Relaxed structures: Nd2CuO4

Biaxial strain was applied to Nd2CuO4 in the (001) plane. Positive strain is tensile. The atoms and the rest of the lattice relaxed, so that the only stress is the imposed one.

Nd2CuO4 (I4/mmm), -1.5% biaxial strain in the (001) plane, spin-polarized, relaxed in PBEsol:
{"group": "I4/mmm", "cell": {"a": 3.834, "c": 11.86}, "sites": [["Cu", "2a", 0, 0, 0], ["Nd", "4e", 0, 0, 0.3544], ["O", "4c", 0, 0.5, 0], ["O", "4d", 0, 0.5, 0.25]]}

Nd2CuO4 (I4/mmm), -1.5% biaxial strain in the (001) plane, spin-polarized, relaxed in r2SCAN:
{"group": "I4/mmm", "cell": {"a": 3.867, "c": 12.067}, "sites": [["Cu", "2a", 0, 0, 0], ["Nd", "4e", 0, 0, 0.3534], ["O", "4c", 0, 0.5, 0], ["O", "4d", 0, 0.5, 0.25]]}

Nd2CuO4 (I4/mmm), -0.75% biaxial strain in the (001) plane, spin-polarized, relaxed in PBEsol:
{"group": "I4/mmm", "cell": {"a": 3.863, "c": 11.802}, "sites": [["Cu", "2a", 0, 0, 0], ["Nd", "4e", 0, 0, 0.3541], ["O", "4c", 0, 0.5, 0], ["O", "4d", 0, 0.5, 0.25]]}

Nd2CuO4 (I4/mmm), -0.75% biaxial strain in the (001) plane, spin-polarized, relaxed in r2SCAN:
{"group": "I4/mmm", "cell": {"a": 3.897, "c": 12.011}, "sites": [["Cu", "2a", 0, 0, 0], ["Nd", "4e", 0, 0, 0.3531], ["O", "4c", 0, 0.5, 0], ["O", "4d", 0, 0.5, 0.25]]}

Nd2CuO4 (I4/mmm), +0.75% biaxial strain in the (001) plane, spin-polarized, relaxed in PBEsol:
{"group": "I4/mmm", "cell": {"a": 3.921, "c": 11.695}, "sites": [["Cu", "2a", 0, 0, 0], ["Nd", "4e", 0, 0, 0.3535], ["O", "4c", 0, 0.5, 0], ["O", "4d", 0, 0.5, 0.25]]}

Nd2CuO4 (I4/mmm), +0.75% biaxial strain in the (001) plane, spin-polarized, relaxed in r2SCAN:
{"group": "I4/mmm", "cell": {"a": 3.956, "c": 11.906}, "sites": [["Cu", "2a", 0, 0, 0], ["Nd", "4e", 0, 0, 0.3525], ["O", "4c", 0, 0.5, 0], ["O", "4d", 0, 0.5, 0.25]]}

Nd2CuO4 (I4/mmm), +1.5% biaxial strain in the (001) plane, spin-polarized, relaxed in PBEsol:
{"group": "I4/mmm", "cell": {"a": 3.95, "c": 11.645}, "sites": [["Cu", "2a", 0, 0, 0], ["Nd", "4e", 0, 0, 0.3532], ["O", "4c", 0, 0.5, 0], ["O", "4d", 0, 0.5, 0.25]]}

Nd2CuO4 (I4/mmm), +1.5% biaxial strain in the (001) plane, spin-polarized, relaxed in r2SCAN:
{"group": "I4/mmm", "cell": {"a": 3.985, "c": 11.858}, "sites": [["Cu", "2a", 0, 0, 0], ["Nd", "4e", 0, 0, 0.3522], ["O", "4c", 0, 0.5, 0], ["O", "4d", 0, 0.5, 0.25]]}

Nd2CuO4 (I4/mmm), +1.5% biaxial strain in the (001) plane, other dimensions held, spin-polarized, relaxed in PBEsol:
{"group": "I4/mmm", "cell": {"a": 3.95, "c": 11.747}, "sites": [["Cu", "2a", 0, 0, 0], ["Nd", "4e", 0, 0, 0.3531], ["O", "4c", 0, 0.5, 0], ["O", "4d", 0, 0.5, 0.25]]}

Nd2CuO4 (I4/mmm), +1.5% biaxial strain in the (001) plane, other dimensions held, spin-polarized, relaxed in r2SCAN:
{"group": "I4/mmm", "cell": {"a": 3.985, "c": 11.957}, "sites": [["Cu", "2a", 0, 0, 0], ["Nd", "4e", 0, 0, 0.352], ["O", "4c", 0, 0.5, 0], ["O", "4d", 0, 0.5, 0.25]]}
